Relaxed structures: Mg2ScCu

In Mg2ScCu, every Cu atom was replaced by Zn, Ag or Au. Each began in the structure of Mg2ScCu, and the atoms and the lattice relaxed within its symmetry.

Mg2ScCu (P4mm), relaxed in r2SCAN+SOC (our DFT code):
{"group": "P4mm", "cell": {"a": 3.164, "c": 7.824}, "sites": [["Cu", "1b", 0.5, 0.5, 0.2073], ["Mg", "1a", 0, 0, 0.4078], ["Mg", "1b", 0.5, 0.5, 0.6966], ["Sc", "1a", 0, 0, 0.0015]]}

Mg2ScCu (P4mm), relaxed in LDA (SIESTA):
{"group": "P4mm", "cell": {"a": 3.097, "c": 7.661}, "sites": [["Cu", "1b", 0.5, 0.5, 0.2055], ["Mg", "1a", 0, 0, 0.4084], ["Mg", "1b", 0.5, 0.5, 0.6987], ["Sc", "1a", 0, 0, 0.0006]]}

Mg2ScZn (P4mm), relaxed in r2SCAN+SOC (our DFT code):
{"group": "P4mm", "cell": {"a": 3.166, "c": 8.136}, "sites": [["Mg", "1a", 0, 0, 0.42], ["Mg", "1b", 0.5, 0.5, 0.6977], ["Sc", "1a", 0, 0, 0.9887], ["Zn", "1b", 0.5, 0.5, 0.2068]]}

Mg2ScZn (P4mm), relaxed in LDA (SIESTA):
{"group": "P4mm", "cell": {"a": 3.061, "c": 8.128}, "sites": [["Mg", "1a", 0, 0, 0.4194], ["Mg", "1b", 0.5, 0.5, 0.6997], ["Sc", "1a", 0, 0, 0.9892], ["Zn", "1b", 0.5, 0.5, 0.205]]}

Mg2ScAg (P4mm), relaxed in PBEsol (our DFT code):
{"group": "P4mm", "cell": {"a": 3.419, "c": 6.988}, "sites": [["Ag", "1b", 0.5, 0.5, 0.2052], ["Mg", "1a", 0, 0, 0.4306], ["Mg", "1b", 0.5, 0.5, 0.6989], ["Sc", "1a", 0, 0, 0.9785]]}

Mg2ScAg (P4mm), relaxed in r2SCAN+SOC (our DFT code):
{"group": "P4mm", "cell": {"a": 3.44, "c": 7.042}, "sites": [["Ag", "1b", 0.5, 0.5, 0.2077], ["Mg", "1a", 0, 0, 0.4315], ["Mg", "1b", 0.5, 0.5, 0.696], ["Sc", "1a", 0, 0, 0.978]]}

Mg2ScAg (P4mm), relaxed in LDA (SIESTA):
{"group": "P4mm", "cell": {"a": 3.372, "c": 6.872}, "sites": [["Ag", "1b", 0.5, 0.5, 0.2049], ["Mg", "1a", 0, 0, 0.4317], ["Mg", "1b", 0.5, 0.5, 0.6991], ["Sc", "1a", 0, 0, 0.9775]]}

Mg2ScAu (P4mm), relaxed in PBEsol (our DFT code):
{"group": "P4mm", "cell": {"a": 3.428, "c": 6.854}, "sites": [["Au", "1b", 0.5, 0.5, 0.1972], ["Mg", "1a", 0, 0, 0.4313], ["Mg", "1b", 0.5, 0.5, 0.6992], ["Sc", "1a", 0, 0, 0.9856]]}

Mg2ScAu (P4mm), relaxed in r2SCAN+SOC (our DFT code):
{"group": "P4mm", "cell": {"a": 3.441, "c": 6.887}, "sites": [["Au", "1b", 0.5, 0.5, 0.1999], ["Mg", "1a", 0, 0, 0.4311], ["Mg", "1b", 0.5, 0.5, 0.6957], ["Sc", "1a", 0, 0, 0.9866]]}

Mg2ScAu (P4mm), relaxed in LDA (SIESTA):
{"group": "P4mm", "cell": {"a": 3.378, "c": 6.748}, "sites": [["Au", "1b", 0.5, 0.5, 0.1977], ["Mg", "1a", 0, 0, 0.4324], ["Mg", "1b", 0.5, 0.5, 0.6995], ["Sc", "1a", 0, 0, 0.9836]]}

Mg2ScAg (P4mm), held on the lattice of Mg2ScCu, relaxed in r2SCAN (our DFT code):
{"group": "P4mm", "cell": {"a": 3.164, "c": 7.825}, "sites": [["Ag", "1b", 0.5, 0.5, 0.2146], ["Mg", "1a", 0, 0, 0.4273], ["Mg", "1b", 0.5, 0.5, 0.6936], ["Sc", "1a", 0, 0, 0.9777]]}

Mg2ScAg (P4mm), held on the lattice of Mg2ScCu, relaxed in PBEsol (our DFT code):
{"group": "P4mm", "cell": {"a": 3.148, "c": 7.784}, "sites": [["Ag", "1b", 0.5, 0.5, 0.2127], ["Mg", "1a", 0, 0, 0.4262], ["Mg", "1b", 0.5, 0.5, 0.696], ["Sc", "1a", 0, 0, 0.9783]]}

Mg2ScAg (P4mm), held on the lattice of Mg2ScCu, relaxed in r2SCAN+SOC (our DFT code):
{"group": "P4mm", "cell": {"a": 3.164, "c": 7.824}, "sites": [["Ag", "1b", 0.5, 0.5, 0.2146], ["Mg", "1a", 0, 0, 0.4272], ["Mg", "1b", 0.5, 0.5, 0.6936], ["Sc", "1a", 0, 0, 0.9778]]}

Mg2ScAg (P4mm), held on the lattice of Mg2ScCu, relaxed in LDA (SIESTA):
{"group": "P4mm", "cell": {"a": 3.097, "c": 7.661}, "sites": [["Ag", "1b", 0.5, 0.5, 0.2131], ["Mg", "1a", 0, 0, 0.4276], ["Mg", "1b", 0.5, 0.5, 0.6953], ["Sc", "1a", 0, 0, 0.9771]]}
